Relaxed structures: SnSi5

Biaxial strain was applied to SnSi5 in the (100) plane. Positive strain is tensile. Indices refer to the conventional cell of the ordered crystal (C2/m). On the cubic axes of the simpler crystal in which Si and Sn aren't told apart, (100) is of the type {110}. The atoms and the rest of the lattice relaxed, so that the only stress is the imposed one.

SnSi5 (C2/m), -3% biaxial strain in the (100) plane, relaxed in LDA (VASP):
{"group": "C2/m", "cell": {"a": 13.287, "b": 3.828, "c": 10.857, "beta": 114.17}, "sites": [["Si", "4i", 0.0835, 0, 0.5902], ["Si", "4i", 0.0852, 0, 0.0981], ["Si", "4i", 0.0974, 0.5, 0.2281], ["Si", "4i", 0.2432, 0, 0.0553], ["Si", "4i", 0.2472, 0, 0.561], ["Sn", "4i", 0.0803, 0.5, 0.7345]]}

SnSi5 (C2/m), -1.5% biaxial strain in the (100) plane, relaxed in LDA (VASP):
{"group": "C2/m", "cell": {"a": 13.178, "b": 3.887, "c": 11.025, "beta": 114.77}, "sites": [["Si", "4i", 0.0836, 0, 0.592], ["Si", "4i", 0.0855, 0, 0.0994], ["Si", "4i", 0.097, 0.5, 0.227], ["Si", "4i", 0.2436, 0, 0.0542], ["Si", "4i", 0.2475, 0, 0.5601], ["Sn", "4i", 0.0805, 0.5, 0.732]]}

SnSi5 (C2/m), +1.5% biaxial strain in the (100) plane, relaxed in LDA (VASP):
{"group": "C2/m", "cell": {"a": 13.063, "b": 4.006, "c": 11.36, "beta": 115.81}, "sites": [["Si", "4i", 0.0838, 0, 0.5942], ["Si", "4i", 0.086, 0, 0.1009], ["Si", "4i", 0.0965, 0.5, 0.2257], ["Si", "4i", 0.2441, 0, 0.0529], ["Si", "4i", 0.2479, 0, 0.5591], ["Sn", "4i", 0.0808, 0.5, 0.7289]]}

SnSi5 (C2/m), +3% biaxial strain in the (100) plane, relaxed in LDA (VASP):
{"group": "C2/m", "cell": {"a": 13.031, "b": 4.065, "c": 11.528, "beta": 116.28}, "sites": [["Si", "4i", 0.0839, 0, 0.5949], ["Si", "4i", 0.0862, 0, 0.1013], ["Si", "4i", 0.0963, 0.5, 0.2252], ["Si", "4i", 0.2443, 0, 0.0525], ["Si", "4i", 0.248, 0, 0.5588], ["Sn", "4i", 0.0809, 0.5, 0.7278]]}

SnSi5 (C2/m), +3% biaxial strain in the (100) plane, other dimensions held, relaxed in LDA (VASP):
{"group": "C2/m", "cell": {"a": 13.18, "b": 4.065, "c": 11.528, "beta": 115.97}, "sites": [["Si", "4i", 0.0837, 0, 0.5944], ["Si", "4i", 0.0862, 0, 0.101], ["Si", "4i", 0.0962, 0.5, 0.2257], ["Si", "4i", 0.2443, 0, 0.053], ["Si", "4i", 0.2477, 0, 0.5591], ["Sn", "4i", 0.081, 0.5, 0.7283]]}
